Crystal record: Ca3CoTiO6 (R-3c)

Ca3CoTiO6 was built from Ca3NiTiO6 (R-3c) by replacing Ni by Co.

We optimised the atoms and lattice with plane-wave PBEsol in VASP, keeping the symmetry. For comparison we relaxed it with the machine-learned potential CHGNet 0.3.0.

Computing times, on virtual CPUs of a shared server
Method | k-points | One run
PBEsol (VASP) | 3×3×3 | 5 min on 2 CPUs
CHGNet 0.3.0 | n/a | under 1 s on 1 CPU
One run is the wall time to compute the 22-atom cell from scratch, at fixed geometry with those k-points, plus any analysis of its bands, orbitals and charges, which differs between methods.

PBEsol often misses the gap of magnetic compounds like this one. Bulk Ca3CoTiO6 was computed with parallel spins. At its relaxed geometry under PBEsol, one antiparallel start ends within 15 meV per magnetic atom, so the true order is left open.

data_Ca3CoTiO6
_symmetry_space_group_name_H-M 'R-3c'
_symmetry_Int_Tables_number 167
_cell_length_a 9.215
_cell_length_b 9.215
_cell_length_c 10.476
_cell_angle_alpha 90
_cell_angle_beta 90
_cell_angle_gamma 120
loop_
_atom_site_label
_atom_site_fract_x
_atom_site_fract_y
_atom_site_fract_z
O1 0.1808 0.1563 0.1113
Ca1 0 0.6403 0.25
Ti1 0 0 0
Co1 0 0 0.25

Ca has 8 O at 2.29 to 2.66 Å.

At 0 K, CHGNet 0.3.0 finds no imaginary vibration at the zone centre.

Method | Formation energy (eV/atom) | Spin moment per atom (μB) | Volume per atom (Å³) | Bulk modulus (GPa)
PBEsol | −2.689 | 0.27 | 11.67 | n/a
CHGNet 0.3.0 | n/a | n/a | 12.31 | 103

It has no band gap in PBEsol.